Relaxed structures: La2YLuO6

The Y and La atoms of La2YLuO6 were arranged in different patterns on the sites that they share. All patterns used one cell of 20 atoms with 6 of these sites, and the atoms and the lattice relaxed.

La2YLuO6 (P3m1), P3m1 order with 20% unlike pairs, relaxed in PBE (VASP):
{"group": "P3m1", "cell": {"a": 3.794, "c": 11.941}, "sites": [["La", "1a", 0, 0, 0.8667], ["La", "1c", "2/3", "1/3", 0.1334], ["Lu", "1a", 0, 0, 0.3815], ["O", "1a", 0, 0, 0.1971], ["O", "1a", 0, 0, 0.6606], ["O", "1b", "1/3", "2/3", 0.0033], ["O", "1b", "1/3", "2/3", 0.497], ["O", "1c", "2/3", "1/3", 0.3415], ["O", "1c", "2/3", "1/3", 0.8073], ["Y", "1c", "2/3", "1/3", 0.6117]]}

La2YLuO6 (P3m1), P3m1 order with 40% unlike pairs, relaxed in PBE (VASP):
{"group": "P3m1", "cell": {"a": 3.789, "c": 12.039}, "sites": [["La", "1b", "1/3", "2/3", 0.3892], ["La", "1b", "1/3", "2/3", 0.8826], ["Lu", "1a", 0, 0, 0.6334], ["O", "1a", 0, 0, 0.3182], ["O", "1a", 0, 0, 0.8115], ["O", "1b", "1/3", "2/3", 0.1674], ["O", "1b", "1/3", "2/3", 0.6639], ["O", "1c", "2/3", "1/3", 0.5034], ["O", "1c", "2/3", "1/3", 0.9973], ["Y", "1a", 0, 0, 0.133]]}

La2YLuO6 (P3m1), P3m1 order with 30% unlike pairs, relaxed in PBE (VASP):
{"group": "P3m1", "cell": {"a": 3.791, "c": 23.97}, "sites": [["La", "1a", 0, 0, 0.0707], ["La", "1b", "1/3", "2/3", 0.437], ["La", "1b", "1/3", "2/3", 0.6906], ["La", "1b", "1/3", "2/3", 0.9376], ["Lu", "1a", 0, 0, 0.3127], ["Lu", "1a", 0, 0, 0.8133], ["O", "1a", 0, 0, 0.1712], ["O", "1a", 0, 0, 0.4033], ["O", "1a", 0, 0, 0.657], ["O", "1a", 0, 0, 0.9038], ["O", "1b", "1/3", "2/3", 0.0984], ["O", "1b", "1/3", "2/3", 0.3302], ["O", "1b", "1/3", "2/3", 0.5826], ["O", "1b", "1/3", "2/3", 0.831], ["O", "1c", "2/3", "1/3", 0.2522], ["O", "1c", "2/3", "1/3", 0.4975], ["O", "1c", "2/3", "1/3", 0.7509], ["O", "1c", "2/3", "1/3", 0.9992], ["Y", "1a", 0, 0, 0.5627], ["Y", "1b", "1/3", "2/3", 0.198]]}

La2YLuO6 (P3m1), P3m1 order with 10% unlike pairs, relaxed in PBE (VASP):
{"group": "P3m1", "cell": {"a": 3.788, "c": 24.024}, "sites": [["La", "1a", 0, 0, 0.566], ["La", "1b", "1/3", "2/3", 0.1866], ["La", "1b", "1/3", "2/3", 0.4331], ["La", "1b", "1/3", "2/3", 0.7026], ["Lu", "1a", 0, 0, 0.3091], ["Lu", "1a", 0, 0, 0.8251], ["O", "1a", 0, 0, 0.1532], ["O", "1a", 0, 0, 0.3995], ["O", "1a", 0, 0, 0.669], ["O", "1a", 0, 0, 0.9142], ["O", "1b", "1/3", "2/3", 0.0789], ["O", "1b", "1/3", "2/3", 0.327], ["O", "1b", "1/3", "2/3", 0.5929], ["O", "1b", "1/3", "2/3", 0.8433], ["O", "1c", "2/3", "1/3", 0.247], ["O", "1c", "2/3", "1/3", 0.4947], ["O", "1c", "2/3", "1/3", 0.7632], ["O", "1c", "2/3", "1/3", 0.9953], ["Y", "1a", 0, 0, 0.059], ["Y", "1b", "1/3", "2/3", 0.9405]]}
